Relaxed structures: CuPd2AuSn2

Hydrostatic pressure was applied to CuPd2AuSn2. The atoms and the lattice relaxed at each pressure.

CuPd2AuSn2 (P-3m1), unstable to distortion according to a learned potential, relaxed in r2SCAN:
{"group": "P-3m1", "cell": {"a": 4.63, "c": 5.537}, "sites": [["Au", "1b", 0, 0, 0.5], ["Cu", "1a", 0, 0, 0], ["Pd", "2d", "1/3", "2/3", 0.7324], ["Sn", "2d", "1/3", "2/3", 0.2255]]}

CuPd2AuSn2 (P-3m1), at 2.5 GPa, relaxed in r2SCAN:
{"group": "P-3m1", "cell": {"a": 4.601, "c": 5.505}, "sites": [["Au", "1b", 0, 0, 0.5], ["Cu", "1a", 0, 0, 0], ["Pd", "2d", "1/3", "2/3", 0.731], ["Sn", "2d", "1/3", "2/3", 0.224]]}

CuPd2AuSn2 (P-3m1), at 2.5 GPa, relaxed in PBE:
{"group": "P-3m1", "cell": {"a": 4.646, "c": 5.561}, "sites": [["Au", "1b", 0, 0, 0.5], ["Cu", "1a", 0, 0, 0], ["Pd", "2d", "1/3", "2/3", 0.7236], ["Sn", "2d", "1/3", "2/3", 0.2187]]}

CuPd2AuSn2 (P-3m1), at 5 GPa, relaxed in r2SCAN:
{"group": "P-3m1", "cell": {"a": 4.575, "c": 5.474}, "sites": [["Au", "1b", 0, 0, 0.5], ["Cu", "1a", 0, 0, 0], ["Pd", "2d", "1/3", "2/3", 0.7312], ["Sn", "2d", "1/3", "2/3", 0.2238]]}

CuPd2AuSn2 (P-3m1), at 5 GPa, relaxed in PBE:
{"group": "P-3m1", "cell": {"a": 4.616, "c": 5.527}, "sites": [["Au", "1b", 0, 0, 0.5], ["Cu", "1a", 0, 0, 0], ["Pd", "2d", "1/3", "2/3", 0.7222], ["Sn", "2d", "1/3", "2/3", 0.2172]]}

CuPd2AuSn2 (P-3m1), at 7.5 GPa, relaxed in r2SCAN:
{"group": "P-3m1", "cell": {"a": 4.551, "c": 5.446}, "sites": [["Au", "1b", 0, 0, 0.5], ["Cu", "1a", 0, 0, 0], ["Pd", "2d", "1/3", "2/3", 0.7306], ["Sn", "2d", "1/3", "2/3", 0.223]]}

CuPd2AuSn2 (P-3m1), at 7.5 GPa, relaxed in PBE:
{"group": "P-3m1", "cell": {"a": 4.589, "c": 5.498}, "sites": [["Au", "1b", 0, 0, 0.5], ["Cu", "1a", 0, 0, 0], ["Pd", "2d", "1/3", "2/3", 0.7205], ["Sn", "2d", "1/3", "2/3", 0.2153]]}

CuPd2AuSn2 (P-3m1), at 10 GPa, relaxed in r2SCAN:
{"group": "P-3m1", "cell": {"a": 4.528, "c": 5.421}, "sites": [["Au", "1b", 0, 0, 0.5], ["Cu", "1a", 0, 0, 0], ["Pd", "2d", "1/3", "2/3", 0.7299], ["Sn", "2d", "1/3", "2/3", 0.2221]]}

CuPd2AuSn2 (P-3m1), at 10 GPa, relaxed in PBE:
{"group": "P-3m1", "cell": {"a": 4.565, "c": 5.47}, "sites": [["Au", "1b", 0, 0, 0.5], ["Cu", "1a", 0, 0, 0], ["Pd", "2d", "1/3", "2/3", 0.7193], ["Sn", "2d", "1/3", "2/3", 0.214]]}
